Gd3Ni3Al2Ga (Amm2)

This crystal was modelled from GdNiAl (P-62m) by replacing 33.3% of the Al by Ga in an ordered pattern.

VASP relaxed the cell in PBEsol, with PBE PAW potentials (Al, Ni, Ga_d, Gd), a 500 eV cutoff, Gaussian smearing of 0.1 eV. That geometry also served for r2SCAN (VASP). A copy was also relaxed with the machine-learned potential SevenNet-0.

Computing times, on virtual CPUs of a shared Intel Xeon server
Method | k-points | One run
PBEsol (VASP) | 5×5×8 | 6 min on 16 CPUs
r2SCAN (VASP) | 5×5×8 | 43 min on 12 CPUs
v2-sregTM (VASP) | 5×5×8 | 15 min on 16 CPUs
SevenNet-0 | n/a | under 1 s on 1 CPU
One run is the wall time to compute the 9-atom cell from scratch, at fixed geometry with those k-points, plus any analysis of its bands, orbitals and charges, which differs between methods.

PBEsol: Without U the 4f levels lie too near the Fermi level. r2SCAN: Without U the 4f levels lie too near the Fermi level. The density of states is a broadened average over interpolated bands, and can be 20% or more from the value at the Fermi level itself. The spins were started parallel, and another order may lie lower. The k-mesh alone can make changes of about 3% in the density of states, so its trend here is hardly resolved.

The crystal is orthorhombic (Amm2). Its primitive cell in extended XYZ format, in Å:
9
Lattice="6.8671 0 0 -3.4336 5.9454 0 0 0 3.8918" pbc="T T T"
Ga 5.244 0 1.946
Al 0.808 1.391 1.946
Al -2.625 4.555 1.946
Ni 0.03 0 0
Ni -0.018 3.941 1.946
Ni 3.416 2.004 1.946
Gd 2.901 0 0
Gd 1.989 3.484 0
Gd 5.423 2.462 0

Property | PBEsol | SevenNet-0 | r2SCAN
Formation energy (eV/atom) | −0.612 | −0.620 | n/a
Spin moment per atom (μB) | 2.38 | n/a | 2.47
Volume per atom (Å³) | 17.65 | 18.50 | n/a
Bulk modulus (GPa) | n/a | 95 | n/a
Density of states within 0.4 eV of E_F (states/eV per atom) | 0.73 | n/a | 0.66

It has no band gap in PBEsol. r2SCAN-L in the program VASP has no result, as it failed a test of convergence.

At 0 K, SevenNet-0 finds no imaginary vibration in a supercell of 72 atoms.